Relaxed structures: Pb3ZrTi2O9

Biaxial strain was applied to Pb3ZrTi2O9 in the (100) plane. Positive strain is tensile. The atoms and the rest of the lattice relaxed, so that the only stress is the imposed one.

Pb3ZrTi2O9 (P4mm), -1.2% biaxial strain in the (100) plane, relaxed in PBE:
{"group": "Pmm2", "cell": {"a": 3.869, "b": 3.951, "c": 13.966}, "sites": [["O", "1b", 0, 0.5, 0.1711], ["O", "1b", 0, 0.5, 0.4919], ["O", "1b", 0, 0.5, 0.8164], ["O", "1c", 0.5, 0, 0.173], ["O", "1c", 0.5, 0, 0.4939], ["O", "1c", 0.5, 0, 0.8203], ["O", "1d", 0.5, 0.5, 0.0049], ["O", "1d", 0.5, 0.5, 0.3279], ["O", "1d", 0.5, 0.5, 0.6493], ["Pb", "1a", 0, 0, 0.0615], ["Pb", "1a", 0, 0, 0.3812], ["Pb", "1a", 0, 0, 0.7048], ["Ti", "1d", 0.5, 0.5, 0.2029], ["Ti", "1d", 0.5, 0.5, 0.5245], ["Zr", "1d", 0.5, 0.5, 0.8667]]}

Pb3ZrTi2O9 (P4mm), +1.2% biaxial strain in the (100) plane, relaxed in PBE:
{"group": "Pmm2", "cell": {"a": 3.882, "b": 3.963, "c": 14.305}, "sites": [["O", "1b", 0, 0.5, 0.1838], ["O", "1b", 0, 0.5, 0.5083], ["O", "1b", 0, 0.5, 0.8292], ["O", "1c", 0.5, 0, 0.1803], ["O", "1c", 0.5, 0, 0.5064], ["O", "1c", 0.5, 0, 0.8274], ["O", "1d", 0.5, 0.5, 0.3532], ["O", "1d", 0.5, 0.5, 0.6745], ["O", "1d", 0.5, 0.5, 0.9993], ["Pb", "1a", 0, 0, 0.2919], ["Pb", "1a", 0, 0, 0.6155], ["Pb", "1a", 0, 0, 0.9357], ["Ti", "1d", 0.5, 0.5, 0.4746], ["Ti", "1d", 0.5, 0.5, 0.796], ["Zr", "1d", 0.5, 0.5, 0.1335]]}

Pb3ZrTi2O9 (P4mm), +2.4% biaxial strain in the (100) plane, relaxed in PBE:
{"group": "Pmm2", "cell": {"a": 3.85, "b": 4.01, "c": 14.475}, "sites": [["O", "1b", 0, 0.5, 0.1856], ["O", "1b", 0, 0.5, 0.5093], ["O", "1b", 0, 0.5, 0.8304], ["O", "1c", 0.5, 0, 0.1789], ["O", "1c", 0.5, 0, 0.5057], ["O", "1c", 0.5, 0, 0.8269], ["O", "1d", 0.5, 0.5, 0.0013], ["O", "1d", 0.5, 0.5, 0.3544], ["O", "1d", 0.5, 0.5, 0.6758], ["Pb", "1a", 0, 0, 0.29], ["Pb", "1a", 0, 0, 0.6138], ["Pb", "1a", 0, 0, 0.9344], ["Ti", "1d", 0.5, 0.5, 0.4741], ["Ti", "1d", 0.5, 0.5, 0.7956], ["Zr", "1d", 0.5, 0.5, 0.1336]]}

Pb3ZrTi2O9 (P4mm), +2.4% biaxial strain in the (100) plane, other dimensions held, relaxed in PBE:
{"group": "Pmm2", "cell": {"a": 3.916, "b": 4.01, "c": 14.475}, "sites": [["O", "1b", 0, 0.5, 0.184], ["O", "1b", 0, 0.5, 0.5084], ["O", "1b", 0, 0.5, 0.8295], ["O", "1c", 0.5, 0, 0.1803], ["O", "1c", 0.5, 0, 0.5066], ["O", "1c", 0.5, 0, 0.8277], ["O", "1d", 0.5, 0.5, 0.0025], ["O", "1d", 0.5, 0.5, 0.3552], ["O", "1d", 0.5, 0.5, 0.6766], ["Pb", "1a", 0, 0, 0.2887], ["Pb", "1a", 0, 0, 0.6125], ["Pb", "1a", 0, 0, 0.9331], ["Ti", "1d", 0.5, 0.5, 0.4746], ["Ti", "1d", 0.5, 0.5, 0.796], ["Zr", "1d", 0.5, 0.5, 0.1343]]}
